Relaxed structures: ZrNbMn2

In ZrNbMn2, the spins of the Mn atoms were started parallel, alternating in sign from one plane of Mn to the next, or absent. The atoms, the lattice and the sizes of the moments relaxed in each state.

ZrNbMn2 (I41/amd), spins ferromagnetic, relaxed in PBEsol (VASP):
{"group": "I4_1/amd", "origin": 2, "cell": {"a": 6.171, "c": 12.313}, "sites": [["Mn", "16g", 0.2423, 0.0077, 0.875], ["Nb", "8e", 0, 0.25, 0.7514], ["Zr", "8e", 0, 0.25, 0.2492]]}

ZrNbMn2 (I41/amd), spins alternating (001) planes, relaxed in PBEsol (VASP):
{"group": "I4_1/amd", "origin": 2, "cell": {"a": 6.169, "c": 12.311}, "sites": [["Mn", "16g", 0.2423, 0.0077, 0.875], ["Nb", "8e", 0, 0.25, 0.7514], ["Zr", "8e", 0, 0.25, 0.2491]]}

ZrNbMn2 (I41/amd), spins alternating (110) planes, relaxed in PBEsol (VASP):
{"group": "I4_1/amd", "origin": 2, "cell": {"a": 6.169, "c": 12.311}, "sites": [["Mn", "16g", 0.2423, 0.0077, 0.375], ["Nb", "8e", 0, 0.25, 0.2514], ["Zr", "8e", 0, 0.25, 0.0009]]}

ZrNbMn2 (I41/amd), no spin, relaxed in PBEsol (VASP):
{"group": "I4_1/amd", "origin": 2, "cell": {"a": 6.169, "c": 12.311}, "sites": [["Mn", "16g", 0.2423, 0.0077, 0.875], ["Nb", "8e", 0, 0.25, 0.7514], ["Zr", "8e", 0, 0.25, 0.2491]]}
